Relaxed structures: ThNi

In ThNi, one Ni atom in 16 (site 2 of 2) was replaced by Mn or Cu. All runs used one cell of 32 atoms, in which the atoms and the lattice relaxed.

ThNi (Pnma), relaxed in r2SCAN:
{"group": "Pnma", "cell": {"a": 14.142, "b": 4.248, "c": 5.728}, "sites": [["Ni", "4c", 0.1029, 0.25, 0.2571], ["Ni", "4c", 0.1451, 0.75, 0.5446], ["Th", "4c", 0.0338, 0.25, 0.7433], ["Th", "4c", 0.2162, 0.75, 0.0565]]}

ThNi (Pnma), relaxed in PBEsol:
{"group": "Pnma", "cell": {"a": 13.88, "b": 4.158, "c": 5.685}, "sites": [["Ni", "4c", 0.1053, 0.25, 0.2821], ["Ni", "4c", 0.1429, 0.75, 0.5408], ["Th", "4c", 0.0351, 0.25, 0.7578], ["Th", "4c", 0.2152, 0.75, 0.0493]]}

Mn substituting for Ni (site 2 of 2) in ThNi (Pnma), 1 in 16, relaxed in r2SCAN:
32
Lattice="-0.0017 4.2092 5.7299 -0.0017 -4.2092 5.7299 14.2206 0 -0.0057" pbc="T T T"
Th 13.732 -1.052 1.475
Ni 1.443 1.044 1.458
Th 10.147 -1.052 2.548
Ni 12.139 1.047 2.606
Ni 2.123 -1.052 3.157
Th 4.083 1.17 3.261
Ni 5.597 -1.052 4.308
Ni 12.746 -1.052 4.276
Th 0.497 1.033 4.252
Th 7.569 1.068 4.306
Th 11.139 -3.171 5.406
Ni 9.184 -1.052 5.413
Th 11.139 1.066 5.406
Ni 9.201 3.157 5.46
Ni 5.012 -3.149 6.027
Ni 5.012 1.044 6.027
Th 3.056 -1.052 6.058
Th 3.082 3.157 6.148
Th 6.597 3.157 7.043
Ni 8.582 -3.172 7.1
Th 6.628 -1.052 7.117
Ni 8.582 1.068 7.1
Th 13.715 -1.052 7.194
Ni 1.441 1.061 7.188
Th 10.177 -1.052 8.267
Ni 12.137 1.057 8.336
Ni 1.979 -1.052 8.847
Th 4.081 0.934 8.991
Mn 5.813 -1.052 9.943
Ni 12.776 -1.052 9.987
Th 7.567 1.037 10.036
Th 0.495 1.072 9.982

Mn substituting for Ni (site 2 of 2) in ThNi (Pnma), 1 in 16, relaxed in PBEsol:
32
Lattice="0.0183 4.1373 5.6823 0.0183 -4.1373 5.6823 13.9531 0 0.0441" pbc="T T T"
Ni 1.476 1.018 1.626
Th 9.98 -1.034 2.609
Ni 11.947 1.033 2.667
Ni 2.119 -1.034 3.093
Th 3.991 1.16 3.193
Ni 12.444 -1.034 4.128
Th 0.495 -3.052 4.314
Ni 5.464 -1.034 4.305
Th 0.495 0.983 4.314
Th 7.453 1.029 4.264
Ni 9.014 -1.034 5.426
Th 10.981 -3.131 5.463
Th 10.981 1.063 5.463
Ni 8.992 3.103 5.466
Ni 4.954 -3.094 5.956
Th 2.98 -1.034 5.97
Ni 4.954 1.025 5.956
Th 3.024 3.103 6.033
Ni 8.45 -3.104 7.036
Ni 8.45 1.035 7.036
Th 6.491 3.103 7.029
Th 6.512 -1.034 7.085
Th 13.48 -1.034 7.097
Th 13.503 3.103 7.108
Ni 1.494 1.05 7.309
Th 10.035 -1.034 8.281
Ni 11.965 1.035 8.349
Ni 1.921 -1.034 8.791
Th 4.01 0.909 8.876
Ni 12.56 -1.034 9.805
Mn 5.785 -1.034 9.91
Th 7.472 1.04 9.947

Cu substituting for Ni (site 2 of 2) in ThNi (Pnma), 1 in 16, relaxed in r2SCAN:
32
Lattice="-0.0115 4.2663 5.73 -0.0115 -4.2663 5.73 14.0956 0 -0.0279" pbc="T T T"
Th 6.58 -1.067 1.449
Th 13.592 -1.067 1.46
Ni 1.441 1.068 1.481
Th 10.082 -1.067 2.503
Ni 12.055 1.076 2.602
Ni 1.955 -1.067 3.131
Th 3.982 0.98 3.136
Ni 12.661 -1.067 4.223
Th 7.551 -3.134 4.288
Th 7.551 1 4.288
Th 0.465 1.094 4.27
Ni 5.563 -1.067 4.421
Cu 5.529 3.2 4.416
Th 11.036 -3.183 5.392
Th 11.036 1.05 5.392
Ni 9.046 3.2 5.432
Ni 9.114 -1.067 5.483
Ni 4.998 -3.219 5.929
Ni 4.998 1.086 5.929
Th 3.012 3.2 6.026
Th 3.047 -1.067 6.056
Ni 8.528 -3.188 7.013
Ni 8.528 1.055 7.013
Th 6.559 -1.067 7.154
Th 13.614 -1.067 7.181
Ni 1.43 1.065 7.211
Th 10.066 -1.067 8.282
Ni 12.043 1.057 8.332
Ni 2.082 -1.067 8.847
Th 3.971 1.153 8.866
Ni 12.605 -1.067 9.976
Th 0.454 1.039 10

Cu substituting for Ni (site 2 of 2) in ThNi (Pnma), 1 in 16, relaxed in PBEsol:
32
Lattice="-0.0002 4.1575 5.7127 -0.0002 -4.1575 5.7127 13.8756 0 -0.0005" pbc="T T T"
Th 6.458 -1.039 1.503
Ni 1.455 1.048 1.604
Th 9.933 -1.039 2.561
Ni 11.89 1.045 2.629
Ni 1.897 -1.039 3.105
Th 3.929 0.961 3.101
Ni 12.45 -1.039 4.099
Th 7.461 -3.033 4.255
Th 7.461 0.955 4.255
Th 0.481 1.086 4.328
Ni 5.459 -1.039 4.485
Cu 5.475 3.118 4.454
Th 10.9 -3.113 5.436
Th 10.9 1.035 5.436
Ni 8.98 -1.039 5.535
Ni 8.876 3.118 5.466
Ni 4.957 -3.139 5.906
Ni 4.957 1.06 5.906
Th 2.981 -1.039 5.992
Th 2.952 3.118 5.975
Ni 8.409 -3.113 6.97
Ni 8.409 1.034 6.97
Th 13.398 -1.039 7.1
Th 13.373 3.118 7.103
Th 6.454 -1.039 7.191
Ni 1.455 1.031 7.317
Th 9.914 -1.039 8.317
Ni 11.89 1.034 8.342
Ni 2.06 -1.039 8.782
Th 3.929 1.118 8.813
Ni 12.377 -1.039 9.82
Th 0.48 0.993 10.041
